Relaxed structures: Mn3Ga2Al2

Films of Mn3Ga2Al2 with (100) faces were cut to different thicknesses. Each has the bulk's composition, and bare surfaces. Indices refer to the conventional cell of the ordered crystal (C2/m). The in-plane lattice was held at the bulk's, and all atoms relaxed.

Mn3Ga2Al2 (C2/m), spin-polarized, relaxed in PBEsol:
{"group": "C2/m", "cell": {"a": 8.239, "b": 3.658, "c": 6.2, "beta": 101.25}, "sites": [["Al", "4i", 0.1348, 0, 0.4216], ["Ga", "4i", 0.2103, 0.5, 0.1376], ["Mn", "2a", 0, 0, 0], ["Mn", "4i", 0.077, 0.5, 0.7133]]}

The (100) surface of Mn3Ga2Al2 (C2/m), 4.0 Å film, spin-polarized, relaxed in r2SCAN:
7
Lattice="3.7262 0 0 0 6.2995 0 0 0 16.3991" pbc="T T F"
Ga 0 4.918 6.586
Al 1.863 3.092 7.121
Mn 0 1.138 7.398
Mn 1.863 5.483 8.2
Mn 0 3.527 9.002
Al 1.863 1.573 9.278
Ga 0 6.047 9.813

The (100) surface of Mn3Ga2Al2 (C2/m), 4.0 Å film, spin-polarized, relaxed in PBEsol:
7
Lattice="3.6577 0 0 0 6.2005 0 0 0 16.3991" pbc="T T F"
Ga 0 4.949 6.638
Al 1.829 3.026 7.13
Mn 0 1.124 7.496
Mn 1.829 5.396 8.2
Mn 0 3.468 8.903
Al 1.829 1.566 9.269
Ga 0 5.844 9.761

The (100) surface of Mn3Ga2Al2 (C2/m), 8.1 Å film, spin-polarized, relaxed in r2SCAN:
14
Lattice="3.7262 0 0 0 6.2995 0 0 0 20.4393" pbc="T T F"
Ga 0 4.898 6.556
Al 1.863 3.048 6.967
Mn 0 1.112 7.371
Mn 1.863 5.45 8.205
Mn 0 3.524 8.851
Al 1.863 1.631 9.19
Ga 0 6.025 9.873
Ga 1.863 4.123 10.566
Al 0 2.217 11.249
Mn 1.863 0.325 11.588
Mn 0 4.698 12.234
Mn 1.863 2.736 13.069
Al 0 0.801 13.472
Ga 1.863 5.25 13.884

The (100) surface of Mn3Ga2Al2 (C2/m), 8.1 Å film, spin-polarized, relaxed in PBEsol:
14
Lattice="3.6577 0 0 0 6.2005 0 0 0 20.4393" pbc="T T F"
Ga 0 4.958 6.733
Al 1.829 3.034 7.095
Mn 0 1.177 7.513
Mn 1.829 5.449 8.257
Mn 0 3.499 8.881
Al 1.829 1.624 9.269
Ga 0 5.911 9.902
Ga 1.829 4.077 10.537
Al 0 2.164 11.17
Mn 1.829 0.289 11.559
Mn 0 4.539 12.182
Mn 1.829 2.611 12.927
Al 0 0.754 13.345
Ga 1.829 5.03 13.706

The (100) surface of Mn3Ga2Al2 (C2/m), 12.1 Å film, spin-polarized, relaxed in r2SCAN:
21
Lattice="3.7262 0 0 0 6.2995 0 0 0 24.4796" pbc="T T F"
Ga 0 4.912 6.495
Al 1.863 3.05 6.925
Mn 0 1.121 7.343
Mn 1.863 5.457 8.15
Mn 0 3.539 8.776
Al 1.863 1.63 9.152
Ga 0 6 9.851
Ga 1.863 4.113 10.51
Al 0 2.198 11.11
Mn 1.863 0.294 11.6
Mn 0 4.666 12.24
Mn 1.863 2.738 12.879
Al 0 0.834 13.37
Ga 1.863 5.218 13.969
Ga 0 3.331 14.629
Al 1.863 1.401 15.327
Mn 0 5.792 15.704
Mn 1.863 3.874 16.329
Mn 0 1.91 17.137
Al 1.863 6.281 17.554
Ga 0 4.419 17.985

The (100) surface of Mn3Ga2Al2 (C2/m), 12.1 Å film, spin-polarized, relaxed in PBEsol:
21
Lattice="3.6577 0 0 0 6.2005 0 0 0 24.4796" pbc="T T F"
Ga 0 4.971 6.733
Al 1.829 3.036 7.085
Mn 0 1.176 7.507
Mn 1.829 5.442 8.268
Mn 0 3.499 8.864
Al 1.829 1.627 9.259
Ga 0 5.912 9.923
Ga 1.829 4.079 10.564
Al 0 2.2 11.152
Mn 1.829 0.297 11.6
Mn 0 4.592 12.24
Mn 1.829 2.687 12.879
Al 0 0.784 13.328
Ga 1.829 5.106 13.915
Ga 0 3.273 14.556
Al 1.829 1.357 15.221
Mn 0 5.685 15.616
Mn 1.829 3.742 16.212
Mn 0 1.808 16.973
Al 1.829 6.149 17.395
Ga 0 4.213 17.747
